Trigonal FeBS3 from first principles

FeBS3 was built from FeBO3 (R-3c) by replacing O by S.

PBE: plane-wave DFT (VASP), gave the structure

Computing times, on virtual CPUs of a shared server
Method | k-points | One run
PBE (VASP) | 7×7×7 | 1.9 min on 2 CPUs
One run is the wall time to compute the 10-atom cell from scratch, at fixed geometry with those k-points, plus any analysis of its bands, orbitals and charges, which differs between methods.

The density of states is a broadened average over interpolated bands, and can be 20% or more from the value at the Fermi level itself. The properties listed below are for a state with no moment on Fe. The formation energy's elemental references include the S8 molecule.

Method | Formation energy (eV/atom) | Volume per atom (Å³) | Density of states at E_F (states/eV per atom)
PBE | −0.265 | 13.93 | 0.50

It has no band gap in PBE, and the states at the Fermi level are mainly Fe d and S p.

The crystal is trigonal (R-3c). Its primitive cell in JSON:
{"lattice_angstrom": [[2.7669, 1.5975, 5.2534], [-2.7669, 1.5975, 5.2534], [0.0, -3.195, 5.2534]], "species": ["B", "B", "S", "S", "S", "S", "S", "S", "Fe", "Fe"], "fractional": [[0.25, 0.25, 0.25], [0.75, 0.75, 0.75], [0.25, 0.9242, 0.5758], [0.5758, 0.25, 0.9242], [0.0758, 0.4242, 0.75], [0.75, 0.0758, 0.4242], [0.4242, 0.75, 0.0758], [0.9242, 0.5758, 0.25], [0.0, 0.0, 0.0], [0.5, 0.5, 0.5]]}